Monoclinic Li4Mn3CoO8 from first principles

The starting structure is Materials Project mp-1174173.

Method
VASP relaxed the atoms and the lattice in PBE+U, with PBE PAW potentials (Li_sv, O, Mn_pv, Co), a 520 eV cutoff, Gaussian smearing of 0.05 eV, U = 3.9 eV on Mn d, U = 3.32 eV on Co d and 5×4×5 k-points along the computed cell's own vectors. r2SCAN was run once at that geometry, with no U, from the same starting spins. The spins are collinear and spin–orbit coupling is left out, so no moment has an orbital part. An atom's moment is the part within a sphere round it, so the atoms' moments needn't add up to the cell's. In a test, such moments on V to Ni lay typically 0.2 to 0.4 μB from measured ordered moments. In a test, a search of spin orders like the one below ended with antiparallel spins for three in four known antiferromagnets, and with parallel ones for seven in eight ferromagnets.

Computing times, on virtual CPUs of a shared server
Method | k-points | Work | Runs | Total CPU time
PBE+U (VASP) | 5×4×5 | 1 cell of 16 atoms, relaxed | 26 | 9.1 h
r2SCAN (VASP) | 5×4×5 | 1 cell of 16 atoms, fixed geometry | 1 | 34 min
A total includes any relaxation, mostly from another method's geometry, and further runs for band edges, spin states, other properties or references, whose cells and meshes can differ.

The relaxed crystal lies within 0.1 Å of the higher symmetry P2/m. In a test of crystals so near a higher symmetry, about one in twenty had stopped over 1 meV per atom short of its minimum. The PBE+U formation energy is against the pure elements, each relaxed by the same method but with no U on Mn or Co. It includes the fitted corrections of Wang et al. (2021) that the Materials Project uses: −0.687 eV for each O, −1.668 eV for each Mn and −1.638 eV for each Co. In a test on known compounds, such values lay typically 0.05 eV per atom from measured enthalpies, and over 0.18 in one case of ten. It doesn't show whether the crystal is stable against other compounds.

Structure
The crystal is monoclinic (P2). Its 16-atom cell in extended XYZ format, in Å:
16
Lattice="5.2907 0 0.0799 0 5.6946 0 -2.2025 0 4.8291" pbc="T T T"
Li 2.645 2.851 0.04
Li 2.645 0.001 0.04
Li 1.544 4.273 2.455
Li 1.544 1.419 2.455
O 0.745 2.852 1.104
O 2.343 2.852 3.805
O 0.537 0.005 1.248
O 2.551 0.005 3.661
O -0.358 4.28 3.53
O -0.35 1.403 3.528
O 3.446 4.28 1.379
O 3.439 1.403 1.381
Mn -1.101 2.838 2.415
Mn 0 4.273 0
Mn 0 1.436 0
Co -1.101 5.691 2.415

Spin moments in μB, in the same order of atoms:
PBE+U: 0.00 0.00 0.00 0.00 0.04 0.04 0.00 0.00 0.04 −0.07 0.04 −0.07 3.82 3.81 −3.80 0.04
r2SCAN: 0.00 0.00 0.00 0.00 0.06 0.06 0.00 0.00 0.08 −0.06 0.08 −0.06 3.68 3.67 −3.66 0.05

Results
Net spin moment of the 16-atom cell: PBE+U gives 4.00 μB, r2SCAN gives 4.00 μB
Formation energy: PBE+U gives −2.043 eV/atom
Volume: PBE+U gives 9.16 Å³ per atom

In PBE+U the state given has antiparallel spins that don't cancel, and a gap at the computed k-points. Its spins started with sizes of 5 μB on Mn. The crystal was first relaxed from a start with parallel spins, and two other patterns of signs were then tried at that geometry. The lower lay 32 meV per atom of Mn below the first state, so it was relaxed in its turn and is the one given. The first had parallel spins, with a net moment of 12.00 μB for this cell. An order that wasn't tried may lie lower. The same was done from high starting moments on Co, which ended 1 meV per atom higher, with up to 2.7 μB on Co. The relaxation kept the symmetry of the atoms and their starting spins. Any distortions of under 0.02 Å were then averaged out. The crystal started in the space group P2/m and ended in P2. That change may belong to this one state at 0 K, and need not be seen in a sample.